Relaxed structures: CaMnSi

The amount of Al in CaMnSi was varied, by putting it in place of one Si atom in cells of 24 and 12 atoms. In each cell the atoms and the lattice relaxed.

Al substituting for Si in CaMnSi (P4/nmm), 12.5% Al, spin-polarized, relaxed in PBEsol (GPAW):
{"group": "I4mm", "cell": {"a": 7.86, "c": 15.087}, "sites": [["Al", "2a", 0, 0, 0.6556], ["Ca", "2a", 0, 0, 0.4131], ["Ca", "2a", 0, 0, 0.9088], ["Ca", "4b", 0, 0.5, 0.4143], ["Ca", "8c", 0.244, 0.244, 0.0863], ["Mn", "8d", 0, 0.2526, 0.2509], ["Mn", "8d", 0, 0.2552, 0.7511], ["Si", "2a", 0, 0, 0.1666], ["Si", "4b", 0, 0.5, 0.1598], ["Si", "8c", 0.2491, 0.2491, 0.3386]]}

Al substituting for Si in CaMnSi (P4/nmm), 25% Al, spin-polarized, relaxed in PBEsol (GPAW):
12
Lattice="-4.0678 4.0678 0 -4.0678 -4.0678 0 4.0678 0 6.972" pbc="T T T"
Mn -4.068 -3.916 0.032
Mn -5.95 -2.034 0.032
Mn -2.186 -2.034 0.032
Mn -4.068 -0.152 0.032
Si -6.102 0 1.257
Si -2.034 0 1.257
Ca -4.068 2.034 2.228
Ca -4.068 -2.034 2.364
Ca -2.034 0 4.665
Ca 2.034 0 4.665
Si 0 -2.034 5.51
Al 0 2.034 5.816
